Crystal record: Zr6GaSn (P-6m2)

Zr6GaSn was derived from Ti6GaSn (P-6m2; itself made from Mn3Ga by substitution) by replacing Ti by Zr.

How was it computed?
PBE: plane-wave DFT (VASP), gave the structure
PET-OMat-S: machine-learned potential, relaxed for itself

Computing times, on virtual CPUs of a shared server
Method | k-points | One run
PBE (VASP) | 8×8×8 | 2.4 min on 4 CPUs
PET-OMat-S | n/a | under 1 s on 1 CPU
One run is the wall time to compute the 8-atom cell from scratch, at fixed geometry with those k-points, plus any analysis of its bands, orbitals and charges, which differs between methods.

The density of states is a broadened average over interpolated bands, and can be 20% or more from the value at the Fermi level itself. The orbitals' densities at the program's own Fermi level add up to more than the PBE density of states. Two such values in three are over 10% too low, and some by half.

Where are the atoms?
Hexagonal, P-6m2 (No. 187), with a = 6.234 Å, c = 5.145 Å
Zr 3k (0.1699, 0.3399, 1/2), 3j (0.3369, 0.1685, 0)
Ga 1c (1/3, 2/3, 0)
Sn 1f (2/3, 1/3, 1/2)

What is known of its stability?
At 0 K, PET-OMat-S finds no imaginary vibration in a supercell of 64 atoms.

What does the calculation predict?
Property | PBE | PET-OMat-S
Formation energy (eV/atom) | −0.329 | −0.324
Volume per atom (Å³) | 21.64 | 21.62
Bulk modulus (GPa) | n/a | 96
Density of states at E_F (states/eV per atom) | 0.65 | n/a

It has no band gap in PBE, and the states at the Fermi level are mainly Zr d.